Relaxed structures: Sc2Cu2Zn3

In Sc2Cu2Zn3, one Zn atom in 12 (12-fold site) was replaced by Al, Ga or Cd. All runs used one cell of 28 atoms, in which the atoms and the lattice relaxed.

Sc2Cu2Zn3 (C2/m), relaxed in PBEsol:
{"group": "C2/m", "cell": {"a": 8.954, "b": 4.093, "c": 6.33, "beta": 111.71}, "sites": [["Cu", "4i", 0.1457, 0.5, 0.204], ["Sc", "4i", 0.1426, 0.5, 0.7714], ["Zn", "2a", 0, 0, 0], ["Zn", "4i", 0.1197, 0, 0.4352]]}

Sc2Cu2Zn3 (C2/m), relaxed in HSE06:
{"group": "C2/m", "cell": {"a": 9.028, "b": 4.184, "c": 6.464, "beta": 111.4}, "sites": [["Cu", "4i", 0.1487, 0.5, 0.2038], ["Sc", "4i", 0.1405, 0.5, 0.7723], ["Zn", "2a", 0, 0, 0], ["Zn", "4i", 0.1207, 0, 0.4345]]}

Al substituting for Zn (12-fold site) in Sc2Cu2Zn3 (C2/m), 1 in 12, relaxed in r2SCAN:
28
Lattice="-2.367 4.1243 5.8914 -2.367 -4.1243 5.8914 9.0956 0 -0.0001" pbc="T T T"
Zn 9.066 0 0
Cu 5.39 0 1.204
Sc 2.744 0 1.306
Al 0.078 0 2.591
Zn 2.134 -2.05 3.316
Zn 6.679 0 3.333
Zn 2.134 2.05 3.316
Sc 4.037 0 4.532
Sc -0.531 -2.098 4.567
Sc -0.531 2.098 4.567
Cu 5.895 -2.057 4.683
Cu 1.346 0 4.694
Cu 5.895 2.057 4.683
Zn 2.207 -2.061 5.874
Zn 6.721 0 5.904
Zn 2.207 2.061 5.874
Cu -1.561 -2.079 7.124
Cu 2.993 0 7.091
Cu -1.561 2.079 7.124
Sc 4.867 -2.05 7.249
Sc 0.324 0 7.237
Sc 4.867 2.05 7.249
Zn 2.236 -2.059 8.45
Zn 2.236 2.059 8.45
Zn -2.321 0 8.458
Zn 4.292 0 9.216
Sc 1.67 0 10.43
Cu -0.991 0 10.546

Al substituting for Zn (12-fold site) in Sc2Cu2Zn3 (C2/m), 1 in 12, relaxed in PBEsol:
28
Lattice="-2.3506 4.0957 5.8747 -2.3506 -4.0957 5.8747 9.0067 0 -0.0104" pbc="T T T"
Cu 5.348 0 1.185
Sc 2.719 0 1.299
Al 0.07 0 2.581
Zn 2.11 -2.037 3.306
Zn 6.604 0 3.314
Zn 2.11 2.037 3.306
Sc 3.986 0 4.513
Sc -0.534 -2.087 4.554
Sc -0.534 2.087 4.554
Cu 5.823 -2.042 4.668
Cu 1.317 0 4.685
Cu 5.823 2.042 4.668
Zn 2.177 -2.048 5.853
Zn -2.351 0 5.884
Zn 2.177 2.048 5.853
Cu -1.544 -2.064 7.094
Cu 2.963 0 7.059
Cu -1.544 2.064 7.094
Sc 4.814 -2.029 7.218
Sc 0.316 0 7.215
Sc 4.814 2.029 7.218
Zn 2.205 -2.046 8.419
Zn -2.307 0 8.431
Zn 2.205 2.046 8.419
Zn 4.239 0 9.181
Sc 1.64 0 10.391
Cu -1 0 10.52
Zn 4.279 0 11.737

Al substituting for Zn (12-fold site) in Sc2Cu2Zn3 (C2/m), 1 in 12, relaxed in HSE06:
28
Lattice="-2.3563 4.187 6.0053 -2.3563 -4.187 6.0053 9.0626 0 0.0032" pbc="T T T"
Zn 9.033 0 0.006
Cu 5.407 0 1.213
Sc 2.751 0 1.333
Al 0.078 0 2.638
Zn 2.119 -2.089 3.391
Zn 6.639 0 3.403
Zn 2.119 2.089 3.391
Sc 3.996 0 4.629
Sc -0.556 -2.113 4.651
Sc -0.556 2.113 4.651
Cu 5.835 -2.09 4.784
Cu 1.306 0 4.781
Cu 5.835 2.09 4.784
Zn 2.203 -2.089 5.989
Zn 6.693 0 6.024
Zn 2.203 2.089 5.989
Cu 3.029 0 7.222
Cu -1.512 -2.113 7.258
Cu -1.512 2.113 7.258
Sc 4.886 -2.086 7.394
Sc 0.354 0 7.363
Sc 4.886 2.086 7.394
Zn 2.245 -2.09 8.608
Zn -2.293 0 8.62
Zn 2.245 2.09 8.608
Zn 4.273 0 9.403
Sc 1.64 0 10.636
Cu -1.027 0 10.769

Ga substituting for Zn (12-fold site) in Sc2Cu2Zn3 (C2/m), 1 in 12, relaxed in r2SCAN:
28
Lattice="-2.3595 4.1251 5.863 -2.3595 -4.1251 5.863 9.1158 0 0.0194" pbc="T T T"
Cu 5.368 0 1.194
Sc 2.701 0 1.355
Ga -0.003 0 2.567
Zn 2.171 -2.086 3.317
Zn 6.651 0 3.321
Zn 2.171 2.086 3.317
Sc -0.507 -2.063 4.526
Sc 4.059 0 4.541
Sc -0.507 2.063 4.526
Cu 1.374 0 4.619
Cu 5.933 -2.061 4.674
Cu 5.933 2.061 4.674
Zn 2.209 -2.049 5.862
Zn 6.742 0 5.9
Zn 2.209 2.049 5.862
Cu -1.545 -2.071 7.097
Cu 3.026 0 7.091
Cu -1.545 2.071 7.097
Sc 4.893 -2.063 7.227
Sc 0.348 0 7.188
Sc 4.893 2.063 7.227
Zn 2.263 -2.064 8.425
Zn -2.287 0 8.433
Zn 2.263 2.064 8.425
Zn 4.353 0 9.187
Sc 1.71 0 10.397
Cu -0.974 0 10.541
Zn -4.708 0 11.71

Ga substituting for Zn (12-fold site) in Sc2Cu2Zn3 (C2/m), 1 in 12, relaxed in PBEsol:
28
Lattice="-2.3412 4.0968 5.8474 -2.3412 -4.0968 5.8474 9.0204 0 0.0095" pbc="T T T"
Cu 5.323 0 1.179
Sc 2.678 0 1.348
Ga -0.003 0 2.557
Zn 2.142 -2.072 3.306
Zn 6.579 0 3.306
Zn 2.142 2.072 3.306
Sc -0.511 -2.051 4.513
Sc 4.007 0 4.521
Sc -0.511 2.051 4.513
Cu 1.346 0 4.613
Cu 5.855 -2.047 4.661
Cu 5.855 2.047 4.661
Zn 2.179 -2.035 5.842
Zn 2.179 2.035 5.842
Zn 6.67 0 5.871
Cu -1.526 -2.057 7.069
Cu 2.996 0 7.057
Cu -1.526 2.057 7.069
Sc 4.838 -2.045 7.199
Sc 0.34 0 7.166
Sc 4.838 2.045 7.199
Zn 2.23 -2.049 8.395
Zn -2.272 0 8.408
Zn 2.23 2.049 8.395
Zn 4.295 0 9.155
Sc 1.676 0 10.362
Cu -0.985 0 10.516
Zn -4.673 0 11.679

Ga substituting for Zn (12-fold site) in Sc2Cu2Zn3 (C2/m), 1 in 12, relaxed in HSE06:
28
Lattice="-2.3476 4.1876 5.9849 -2.3476 -4.1876 5.9849 9.0736 0 0.0214" pbc="T T T"
Cu 5.382 0 1.209
Sc 2.714 0 1.383
Ga 0.01 0 2.612
Zn 2.146 -2.119 3.396
Zn 6.61 0 3.395
Zn 2.146 2.119 3.396
Sc -0.536 -2.076 4.616
Sc 4.015 0 4.644
Sc -0.536 2.076 4.616
Cu 1.331 0 4.726
Cu 5.864 -2.093 4.779
Cu 5.864 2.093 4.779
Zn 2.201 -2.079 5.985
Zn 6.706 0 6.026
Zn 2.201 2.079 5.985
Cu -1.494 -2.103 7.237
Cu 3.058 0 7.229
Cu -1.494 2.103 7.237
Sc 0.377 0 7.327
Sc 4.908 -2.1 7.379
Sc 4.908 2.1 7.379
Zn 2.266 -2.093 8.595
Zn -2.261 0 8.605
Zn 2.266 2.093 8.595
Zn 4.325 0 9.387
Sc 1.671 0 10.621
Cu -1.016 0 10.775
Zn -4.682 0 11.953

Cd substituting for Zn (12-fold site) in Sc2Cu2Zn3 (C2/m), 1 in 12, relaxed in r2SCAN:
28
Lattice="-2.3911 4.1322 5.9851 -2.3911 -4.1322 5.9851 9.0614 0 -0.0506" pbc="T T T"
Cu 5.385 0 1.168
Sc 2.737 0 1.318
Cd 0.034 0 2.64
Zn 6.524 0 3.34
Zn 2.094 -2.057 3.364
Zn 2.094 2.057 3.364
Sc -0.556 -2.135 4.648
Sc 3.958 0 4.596
Sc -0.556 2.135 4.648
Cu 5.837 -2.066 4.725
Cu 5.837 2.066 4.725
Cu 1.332 0 4.87
Zn 2.148 -2.083 5.964
Zn -2.37 0 5.959
Zn 2.148 2.083 5.964
Cu -1.542 -2.034 7.161
Cu 2.945 0 7.161
Cu -1.542 2.034 7.161
Sc 4.822 -2.025 7.285
Sc 4.822 2.025 7.285
Sc 0.296 0 7.376
Zn 2.197 -2.074 8.562
Zn -2.35 0 8.569
Zn 2.197 2.074 8.562
Zn 4.207 0 9.297
Sc 1.594 0 10.563
Cu -1.058 0 10.706
Zn 4.283 0 11.876

Cd substituting for Zn (12-fold site) in Sc2Cu2Zn3 (C2/m), 1 in 12, relaxed in PBEsol:
28
Lattice="-2.3711 4.101 5.9673 -2.3711 -4.101 5.9673 8.9687 0 -0.0572" pbc="T T T"
Cu 5.341 0 1.153
Sc 2.712 0 1.311
Cd 0.035 0 2.628
Zn 6.457 0 3.327
Zn 2.068 -2.039 3.353
Zn 2.068 2.039 3.353
Sc -0.557 -2.113 4.628
Sc 3.91 0 4.576
Sc -0.557 2.113 4.628
Cu 5.763 -2.05 4.712
Cu 5.763 2.05 4.712
Cu 1.301 0 4.862
Zn 2.121 -2.069 5.943
Zn -2.35 0 5.944
Zn 2.121 2.069 5.943
Cu -1.521 -2.021 7.133
Cu 2.917 0 7.13
Cu -1.521 2.021 7.133
Sc 4.772 -2.012 7.26
Sc 4.772 2.012 7.26
Sc 0.292 0 7.358
Zn 2.169 -2.059 8.531
Zn -2.332 0 8.542
Zn 2.169 2.059 8.531
Zn 4.157 0 9.265
Sc 1.565 0 10.524
Cu -1.066 0 10.677
Zn 4.232 0 11.835

Cd substituting for Zn (12-fold site) in Sc2Cu2Zn3 (C2/m), 1 in 12, relaxed in HSE06:
28
Lattice="-2.3913 4.1916 6.1086 -2.3913 -4.1916 6.1086 9.036 0 -0.062" pbc="T T T"
Cu 5.411 0 1.178
Sc 2.753 0 1.333
Cd 0.05 0 2.681
Zn 2.072 -2.092 3.436
Zn 6.5 0 3.41
Zn 2.072 2.092 3.436
Sc -0.587 -2.16 4.736
Sc 3.918 0 4.69
Sc -0.587 2.16 4.736
Cu 5.775 -2.097 4.826
Cu 5.775 2.097 4.826
Cu 1.277 0 4.974
Zn 2.134 -2.112 6.082
Zn -2.365 0 6.085
Zn 2.134 2.112 6.082
Cu -1.509 -2.067 7.3
Cu 2.966 0 7.288
Cu -1.509 2.067 7.3
Sc 4.827 -2.05 7.425
Sc 4.827 2.05 7.425
Sc 0.317 0 7.528
Zn 2.193 -2.103 8.726
Zn -2.341 0 8.741
Zn 2.193 2.103 8.726
Zn 4.171 0 9.486
Sc 1.546 0 10.773
Cu -1.109 0 10.937
Zn 4.253 0 12.116
